Relaxed structures: CuTlSe2

Films of CuTlSe2 with (110) faces were cut to different thicknesses. Each has the bulk's composition, and bare surfaces. The in-plane lattice was held at the bulk's, and all atoms relaxed.

The (110) surface of CuTlSe2 (I-42d), 4.1 Å film, relaxed in r2SCAN (VASP):
8
Lattice="7.2435 0.008 0 -2.4602 6.8129 0 0 0 15.4495" pbc="T T F"
Se 3.98 2.668 6.525
Se -1.273 5.595 6.541
Tl 3.338 0.223 7.154
Cu 5.947 3.455 7.495
Cu 2.325 3.451 7.955
Tl 6.96 0.227 8.295
Se 0.358 2.664 8.924
Se 2.349 5.599 8.909

The (110) surface of CuTlSe2 (I-42d), 4.1 Å film, relaxed in PBEsol (VASP):
8
Lattice="7.1981 0.0006 0 -2.4517 6.7677 0 0 0 15.4495" pbc="T T F"
Se 3.971 2.659 6.516
Se -1.295 5.547 6.546
Tl 3.303 0.224 7.154
Cu 5.926 3.414 7.501
Cu 2.327 3.414 7.948
Tl 6.902 0.224 8.295
Se 0.372 2.659 8.934
Se 2.304 5.547 8.903

The (110) surface of CuTlSe2 (I-42d), 6.2 Å film, relaxed in r2SCAN (VASP):
12
Lattice="7.2435 0.008 0 -2.4602 6.8129 0 0 0 17.5149" pbc="T T F"
Se -1.267 5.768 6.501
Se 3.739 2.784 6.609
Tl 3.451 0.249 7.117
Cu 5.825 3.553 7.226
Se 0.305 2.653 8.545
Cu 2.73 3.173 8.757
Tl -2.423 6.787 8.757
Se 2.393 5.63 8.969
Cu 3.427 0.134 10.289
Tl 5.725 3.491 10.397
Se 3.44 2.357 10.906
Se -1.072 6.047 11.014

The (110) surface of CuTlSe2 (I-42d), 6.2 Å film, relaxed in PBEsol (VASP):
12
Lattice="7.1981 0.0006 0 -2.4517 6.7677 0 0 0 17.5149" pbc="T T F"
Se -1.269 5.741 6.507
Se 3.72 2.78 6.612
Tl 3.423 0.259 7.17
Cu 5.796 3.538 7.249
Se 0.326 2.65 8.54
Cu 2.743 3.125 8.757
Tl -2.42 6.745 8.757
Se 2.366 5.559 8.975
Cu 3.395 0.114 10.266
Tl 5.67 3.462 10.345
Se 3.4 2.324 10.903
Se -1.083 6.005 11.008

The (110) surface of CuTlSe2 (I-42d), 8.3 Å film, relaxed in r2SCAN (VASP):
16
Lattice="7.2435 0.008 0 -2.4602 6.8129 0 0 0 19.5803" pbc="T T F"
Se 3.712 2.771 6.546
Se -1.283 5.737 6.495
Tl 3.431 0.246 7.113
Cu 5.763 3.547 7.257
Se 0.208 2.635 8.597
Cu 2.56 3.314 8.562
Tl 4.802 6.757 8.723
Se 2.331 5.686 9.009
Se 3.561 2.28 10.571
Tl 6.032 3.351 10.858
Se -1.022 6.041 10.983
Cu 1.33 6.721 11.019
Cu 6.994 0.141 12.324
Tl 2.2 3.652 12.467
Se 2.482 6.178 13.034
Se -0.053 2.33 13.085

The (110) surface of CuTlSe2 (I-42d), 8.3 Å film, relaxed in PBEsol (VASP):
16
Lattice="7.1981 0.0006 0 -2.4517 6.7677 0 0 0 19.5803" pbc="T T F"
Se -1.289 5.695 6.508
Se 3.689 2.762 6.564
Tl 3.398 0.246 7.149
Cu 5.732 3.517 7.284
Se 0.217 2.624 8.605
Cu 2.549 3.28 8.573
Tl 4.763 6.704 8.734
Se 2.301 5.63 9.023
Se 3.526 2.246 10.557
Tl 5.988 3.32 10.846
Se -1.008 6.008 10.976
Cu 1.323 6.664 11.007
Cu 6.958 0.133 12.296
Tl 2.172 3.63 12.432
Se 2.463 6.146 13.017
Se -0.063 2.311 13.073
